Relaxed structures: Si2CN4

In Si2CN4, one Si atom in 8 was replaced by Mg or Pd. All runs used one cell of 28 atoms, in which the atoms and the lattice relaxed.

Mg substituting for Si in Si2CN4 (Pc), 1 in 8, spin-polarized, relaxed in r2SCAN (VASP):
28
Lattice="-5.5823 0.126 -4.9512 5.5922 0.4389 -4.9804 -0.1999 -6.7484 -2.0838" pbc="T T T"
C -0.209 -6.097 -11.864
Si -0.623 -2.137 -9.735
N -0.408 -0.452 -9.474
C -2.998 -6.347 -9.278
N 0.661 -3.036 -9.148
N -2.103 -2.604 -8.896
Mg 0.454 -3.781 -7.324
C 2.685 0.459 -7.312
Si -2.297 -2.382 -7.173
Si 3.278 -2.328 -7.221
N 0.156 -5.739 -7.141
N 2.826 -0.7 -6.988
N -2.856 -0.775 -6.928
N -3.52 -3.44 -6.534
N 4.832 -2.569 -6.504
N 2.162 -3.277 -6.385
N -0.878 -2.688 -6.338
Si -3.456 -3.869 -4.849
N -3.241 -5.568 -4.709
Si 2.245 -3.646 -4.744
Si -0.705 -2.637 -4.692
N 2.637 -5.289 -4.553
C -0.034 -0.009 -4.575
N 0.675 -3.43 -3.983
N -0.466 -1.037 -4.037
N -2.168 -3.148 -3.927
Si 0.526 -3.887 -2.302
N 0.174 -5.553 -2.211

Mg substituting for Si in Si2CN4 (Pc), 1 in 8, spin-polarized, relaxed in PBEsol (VASP) (doubtful: it relaxed to a cell whose proportions differ from the given one's by over 8%):
28
Lattice="-5.6152 0.042 -4.9812 5.621 0.3812 -4.9999 -0.2164 -6.8454 -2.1962" pbc="T T T"
C -0.231 -6.337 -12.022
Si -0.647 -2.307 -9.848
N -0.442 -0.612 -9.62
C -3.02 -6.552 -9.427
N 0.659 -3.172 -9.233
N -2.122 -2.784 -8.997
Mg 0.472 -3.929 -7.396
C 2.699 0.369 -7.357
Si -2.32 -2.529 -7.276
Si 3.285 -2.459 -7.309
N 0.184 -5.864 -7.18
N 2.866 -0.81 -7.125
N -2.823 -0.906 -7.05
N -3.554 -3.567 -6.614
N 2.158 -3.374 -6.453
N -0.902 -2.854 -6.421
Si -3.482 -3.977 -4.914
N -3.302 -5.675 -4.753
Si 2.238 -3.74 -4.812
Si -0.72 -2.729 -4.76
N 2.607 -5.391 -4.579
C -0.047 -0.064 -4.616
N -0.531 -1.122 -4.188
N 0.666 -3.526 -4.044
N -2.187 -3.264 -3.994
Si 0.52 -3.961 -2.355
N 0.186 -5.635 -2.214
N -0.771 -3.072 -1.585
